Relaxed structures: InGaAl2O6

In InGaAl2O6, one In atom in 4 was replaced by Hg or Pb. All runs used one cell of 40 atoms, in which the atoms and the lattice relaxed.

Hg substituting for In in InGaAl2O6 (Cm), 1 in 4, spin-polarized, relaxed in PBEsol:
40
Lattice="4.5643 1.4651 -6.1206 1.2468 4.5243 6.0295 5.8999 -6.0756 -0.1096" pbc="T T T"
O 5.926 -0.057 -6.027
Al 8.985 -3.091 -4.279
O 7.597 -1.592 -4.161
O 4.319 1.472 -4.224
O 8.781 -3.093 -2.37
O 6.273 -0.146 -2.406
O 6.256 -3.094 -2.25
O 8.77 -0.078 -2.333
O 2.856 -0.02 -2.267
O 6.212 2.941 -2.189
Ga 7.452 -4.618 -2.117
Ga 7.474 -1.61 -2.098
Ga 7.431 1.439 -2.092
In 10.488 -0.039 -1.152
In 4.65 -2.906 -1.092
Hg 4.829 0.129 -1.068
In 4.57 2.94 -1.064
O 7.185 -4.589 -0.03
O 7.201 -1.574 -0.031
O 9.973 -1.596 -0.012
O 7.187 1.437 -0.03
O 9.956 1.509 -0.037
O 4.039 -1.457 0.139
O 3.901 1.46 0.167
Al 7.26 -3.086 0.989
Al 7.232 -0.069 1.001
Al 7.23 2.958 1.007
Al 1.399 -0.011 1.104
O 5.646 -3.045 1.818
O 5.621 -0.033 1.847
O 5.586 2.942 1.79
Al 4.431 -1.543 1.904
O 8.829 -0.046 1.864
Al 4.371 1.457 1.918
Al 4.359 4.484 1.892
O 2.972 -0.013 2.042
O 2.946 2.985 1.998
O 7.491 -1.591 3.756
O 4.169 1.496 3.794
Ga 2.829 3.01 4.054

Pb substituting for In in InGaAl2O6 (Cm), 1 in 4, spin-polarized, relaxed in PBEsol:
40
Lattice="4.6001 1.5238 -6.121 1.2811 4.564 6.0154 5.8749 -6.0817 -0.105" pbc="T T T"
Al 8.999 -3.037 -4.256
O 4.349 1.523 -4.195
O 7.599 -1.563 -4.131
O 8.784 -3.046 -2.361
O 6.356 0.007 -2.405
O 8.832 0.004 -2.357
O 6.261 -3.044 -2.237
O 2.867 0.003 -2.247
O 6.274 3.047 -2.239
Ga 7.433 -4.565 -2.1
Ga 7.476 -1.534 -2.119
Ga 7.487 1.538 -2.112
In 10.533 0 -1.161
In 4.639 -3.034 -1.09
In 4.638 3.046 -1.116
Pb 4.696 0.002 -1.042
O 7.2 -4.569 -0.012
O 7.222 -1.517 -0.034
O 9.991 -1.532 -0.015
O 7.223 1.524 -0.031
O 9.993 1.532 -0.021
O 7.206 4.571 -0.005
O 4.013 -1.584 0.143
O 4.019 1.6 0.123
Al 7.272 -3.043 0.988
Al 7.283 0.004 0.983
Al 7.273 3.046 1.002
Al 1.392 -0.001 1.121
O 5.647 -3.039 1.815
O 5.633 0.009 1.769
O 5.638 3.04 1.826
Al 4.437 -1.527 1.897
O 8.866 0 1.881
Al 4.401 1.542 1.888
Al 4.403 4.564 1.872
O 3.012 0.031 1.986
O 2.981 3.058 2.006
O 7.52 -1.513 3.766
O 4.195 1.531 3.77
Ga 2.835 3.053 4.027
